Relaxed structures: InAlPAs

In InAlPAs, a fraction x of the P atoms was replaced by Sb. Every composition used one cell of 8 atoms with 2 of these sites, and the atoms and the lattice relaxed.

InAlPAs (Pmn21), relaxed in r2SCAN (VASP):
{"group": "Pmn2_1", "cell": {"a": 4.092, "b": 8.164, "c": 5.792}, "sites": [["Al", "2a", 0, 0.3757, 0.9915], ["As", "2a", 0, 0.614, 0.7308], ["In", "2a", 0, 0.871, 0.0083], ["P", "2a", 0, 0.1339, 0.7694]]}

InAlPAs (Pmn21), relaxed in PBE (VASP):
{"group": "Pmn2_1", "cell": {"a": 4.132, "b": 8.238, "c": 5.848}, "sites": [["Al", "2a", 0, 0.3752, 0.9906], ["As", "2a", 0, 0.6141, 0.7303], ["In", "2a", 0, 0.871, 0.0093], ["P", "2a", 0, 0.1336, 0.7698]]}

In2Al2SbPAs2 (Pm), relaxed in r2SCAN (VASP):
{"group": "Pm", "cell": {"a": 5.934, "b": 4.196, "c": 8.439, "beta": 90.3}, "sites": [["Al", "1a", 0.9981, 0, 0.6246], ["Al", "1b", 0.495, 0.5, 0.3971], ["As", "1a", 0.2653, 0, 0.3975], ["As", "1b", 0.7692, 0.5, 0.6152], ["In", "1a", 0.0308, 0, 0.1255], ["In", "1b", 0.4809, 0.5, 0.8525], ["P", "1a", 0.2312, 0, 0.8547], ["Sb", "1b", 0.7294, 0.5, 0.133]]}

In2Al2SbPAs2 (Pm), relaxed in PBE (VASP):
{"group": "Pm", "cell": {"a": 5.997, "b": 4.239, "c": 8.519, "beta": 90.3}, "sites": [["Al", "1a", 0.9993, 0, 0.625], ["Al", "1b", 0.4957, 0.5, 0.3973], ["As", "1a", 0.2658, 0, 0.3973], ["As", "1b", 0.77, 0.5, 0.6154], ["In", "1a", 0.0297, 0, 0.1251], ["In", "1b", 0.48, 0.5, 0.8522], ["P", "1a", 0.231, 0, 0.8547], ["Sb", "1b", 0.7286, 0.5, 0.133]]}

InAlSbAs (Pmn21), relaxed in r2SCAN (VASP):
{"group": "Pmn2_1", "cell": {"a": 4.303, "b": 8.713, "c": 6.075}, "sites": [["Al", "2a", 0, 0.3952, 0.0148], ["As", "2a", 0, 0.6015, 0.7342], ["In", "2a", 0, 0.8535, 0.9807], ["Sb", "2a", 0, 0.1414, 0.7702]]}

InAlSbAs (Pmn21), relaxed in PBE (VASP):
{"group": "Pmn2_1", "cell": {"a": 4.349, "b": 8.798, "c": 6.145}, "sites": [["Al", "2a", 0, 0.3954, 0.0138], ["As", "2a", 0, 0.6017, 0.7335], ["In", "2a", 0, 0.8532, 0.9819], ["Sb", "2a", 0, 0.1414, 0.7709]]}
